Relaxed structures: VAl3

The amount of Fe in VAl3 was varied, by putting it in place of one V atom in cells of 36 and 20 atoms. In each cell the atoms and the lattice relaxed.

Fe substituting for V in VAl3 (I4/mmm), 11.1% Fe, spin-polarized, relaxed in PBEsol (VASP):
{"group": "I4/mmm", "cell": {"a": 11.231, "c": 8.192}, "sites": [["Al", "2b", 0, 0, 0.5], ["Al", "4d", 0, 0.5, 0.25], ["Al", "8h", 0.165, 0.165, 0], ["Al", "8j", 0, 0.3333, 0.5], ["Al", "16k", 0.1667, 0.3333, 0.25], ["Al", "16n", 0, 0.1672, 0.2491], ["Fe", "2a", 0, 0, 0], ["V", "8h", 0.1655, 0.1655, 0.5], ["V", "8i", 0, 0.3344, 0]]}

Fe substituting for V in VAl3 (I4/mmm), 20% Fe, spin-polarized, relaxed in PBEsol (VASP):
{"group": "I4/m", "cell": {"a": 8.378, "c": 8.141}, "sites": [["Al", "2b", 0, 0, 0.5], ["Al", "4d", 0, 0.5, 0.25], ["Al", "8h", 0.0967, 0.7048, 0], ["Al", "16i", 0.1005, 0.2004, 0.2501], ["Fe", "2a", 0, 0, 0], ["V", "8h", 0.098, 0.7037, 0.5]]}
